PdNi2Si2 (I4/mmm)

PdNi2Si2 was built from WNi2Si2 (I4/mmm; itself made from HfNi2Si2 by substitution) by replacing W by Pd.

The geometry is from r2SCAN (VASP, 450 eV cutoff) under symmetry constraints. Values from PBEsol (VASP) and the machine-learned potential SevenNet-0 follow a separate relaxation.

Computing times, on virtual CPUs of a shared Intel Xeon server
Method | k-points | One run
r2SCAN (VASP) | 12×12×12 | not given
r2SCAN (GPAW) | 12×12×12 | 15 min on 8 CPUs
PBEsol (VASP) | 12×12×12 | not given
rMGGAC (VASP) | 12×12×12 | not given
rSCAN (VASP) | 12×12×12 | not given
HSE06 (VASP) | 7×7×7 | not given
SevenNet-0 | n/a | under 1 s on 1 CPU
One run is the wall time to compute the 5-atom cell from scratch, at fixed geometry with those k-points, plus any analysis of its bands, orbitals and charges, which differs between methods.

A machine-learned potential finds that this structure, once disturbed, distorts and gains at least 119 meV per atom. The properties listed below are for a state with no moment on Ni. The density of states is a broadened average over interpolated bands, and can be 20% or more from the value at the Fermi level itself.

Property | r2SCAN | PBEsol | SevenNet-0
Formation energy (eV/atom) | −0.286 | −0.363 | −0.427
Volume per atom (Å³) | 12.98 | 12.79 | 12.99
Density of states at E_F (states/eV per atom) | 0.58 | 0.59 | n/a

It has no band gap in r2SCAN, and the states at the Fermi level are mainly Ni d and Pd d.

At 0 K, SevenNet-0 finds it unstable against strain.

Tetragonal, I4/mmm (No. 139), with a = 3.594 Å, c = 10.045 Å
Si 4e (0, 0, 0.3871)
Ni 4d (0, 1/2, 1/4)
Pd 2a (0, 0, 0)